Relaxed structures: ZrTiO4

One point defect at a time was put into strained ZrTiO4: O vacancy (next to 2 Ti and 1 Zr); Zr-on-Ti antisite; Zr vacancy. The perfect cell has 30 atoms. Its lattice was held, and the atoms relaxed.

ZrTiO4 (I-4m2), under -1% of biaxial strain in the (001) plane, relaxed in PBEsol (VASP):
{"group": "I-4m2", "cell": {"a": 3.848, "c": 10.288}, "sites": [["O", "4e", 0, 0, 0.2123], ["O", "4f", 0, 0.5, 0.0581], ["Ti", "2c", 0, 0.5, 0.25], ["Zr", "2a", 0, 0, 0]]}

A neutral O vacancy (next to 2 Ti and 1 Zr) in ZrTiO4 (I-4m2), under -1% of biaxial strain in the (001) plane, 30-atom cell, spin-polarized, relaxed in PBEsol (VASP):
29
Lattice="-5.7723 1.9241 -5.1441 -1.9241 -5.7723 -5.1441 -5.7723 1.9241 5.1441" pbc="T T T"
Ti -7.708 -2.109 -7.652
O -7.713 -2.02 -5.689
O -11.545 -1.924 -5.739
Zr -5.778 -1.916 -5.155
Zr -9.637 -1.96 -5.129
O -5.772 -3.848 -4.572
O -9.595 -0.017 -4.583
O -5.798 0.017 -4.583
O -9.678 -1.882 -2.966
O -5.788 -1.937 -2.983
O -9.605 1.937 -2.983
O -5.714 1.882 -2.966
Ti -5.772 -3.848 -2.597
Ti -5.739 -0.073 -2.596
Ti -9.654 0.073 -2.596
O -3.83 -3.826 -2.167
O -3.8 -0.11 -2.187
O -7.696 0 -2.201
O -11.593 0.11 -2.187
O -9.638 -0.007 -0.623
O -5.755 0.007 -0.623
O -1.907 0.096 -0.545
Zr -7.696 0 -0.13
Zr -7.68 -3.812 0.015
Zr -3.843 -0.008 -0.011
O -7.692 -1.841 0.675
O -7.701 1.841 0.675
Ti -7.685 2.109 2.636
O -5.791 1.902 2.977

A neutral Zr-on-Ti antisite in ZrTiO4 (I-4m2), under -1% of biaxial strain in the (001) plane, 30-atom cell, relaxed in PBEsol (VASP):
{"group": "I-4", "cell": {"a": 8.605, "c": 10.288}, "sites": [["O", "4e", 0, 0, 0.2954], ["O", "4f", 0, 0.5, 0.5359], ["O", "8g", 0.0934, 0.3036, 0.1938], ["O", "8g", 0.1005, 0.8021, 0.0352], ["O", "8g", 0.1084, 0.7953, 0.4549], ["O", "8g", 0.1112, 0.3087, 0.8109], ["Ti", "8g", 0.095, 0.3001, 0.003], ["Zr", "2b", 0, 0, 0.5], ["Zr", "2d", 0, 0.5, 0.75], ["Zr", "8g", 0.1053, 0.798, 0.2468]]}

A neutral Zr vacancy in ZrTiO4 (I-4m2), under -1% of biaxial strain in the (001) plane, 30-atom cell, spin-polarized, relaxed in PBEsol (VASP):
{"group": "I-4", "cell": {"a": 8.605, "c": 10.288}, "sites": [["O", "4e", 0, 0, 0.2632], ["O", "4f", 0, 0.5, 0.5565], ["O", "8g", 0.0954, 0.2963, 0.2821], ["O", "8g", 0.0992, 0.7947, 0.4488], ["O", "8g", 0.1012, 0.8089, 0.072], ["O", "8g", 0.1033, 0.3041, 0.711], ["Ti", "2d", 0, 0.5, 0.75], ["Ti", "8g", 0.1099, 0.7944, 0.246], ["Zr", "8g", 0.1113, 0.303, 0.4956]]}
